Au2Ag2SnSb (I4mm)

Au2Ag2SnSb was modelled from Au2Cu2SnBi (I4mm; itself made from CuAuSn by substitution) by replacing Bi by Sb, then replacing Cu by Ag.

Method
Our DFT code relaxed the cell in r2SCAN, with our DFT code's soft PAW datasets, plane waves to 500 eV, Gaussian smearing of 0.1 eV. A copy was also relaxed with the hybrid HSE06 (our DFT code), PBEsol (our DFT code) and the machine-learned potential SevenNet-l3i5.

Computing times, on virtual CPUs of a shared Intel Xeon server
Method | k-points | One run
r2SCAN (our DFT code) | 9×9×9 | 2.6 min on 1 CPU
PBEsol (our DFT code) | 9×9×9 | 94 s on 1 CPU
LAK (VASP) | 9×9×9 | not given
HSE06 (our DFT code) | 7×7×7 | 84 s on 6 CPUs
SevenNet-l3i5 | n/a | under 1 s on 1 CPU
One run is the wall time to compute the 6-atom cell from scratch, at fixed geometry with those k-points, plus any analysis of its bands, orbitals and charges, which differs between methods.

HSE06 tends to make a metal's bands too wide and its moments too large, so a GGA is often nearer to measurement. The density of states is a broadened average over interpolated bands, and can be 20% or more from the value at the Fermi level itself.

Structure
The crystal is tetragonal (I4mm). Its primitive cell in extended XYZ format, in Å:
6
Lattice="-4.1693 0 0 0 -4.1693 0 -2.0847 2.0847 7.0903" pbc="T T T"
Ag -4.169 -2.085 0.012
Ag -2.085 0 0.012
Sn -2.085 -2.085 2.312
Au -4.169 0 2.004
Au -2.085 -2.085 5.051
Sb -4.169 0 4.789

Properties
Property | r2SCAN | HSE06 | PBEsol | SevenNet-l3i5
Formation energy (eV/atom) | −0.027 | −0.044 | −0.077 | −0.078
Volume per atom (Å³) | 20.54 | 20.63 | 19.94 | 21.27
Bulk modulus (GPa) | n/a | 87 | 102 | 90
Density of states at E_F (states/eV per atom) | 0.35 | 0.30 | 0.36 | n/a
Shear modulus (GPa) | n/a | n/a | 24 | 15
Debye temperature from elasticity (K) | n/a | n/a | 179 | 144
Highest phonon at Γ (cm⁻¹) | 139 | 138 | 145 | 127

It has no band gap in r2SCAN. It has none in HSE06 either.

Stability
At 0 K, r2SCAN finds no imaginary vibration at the zone centre.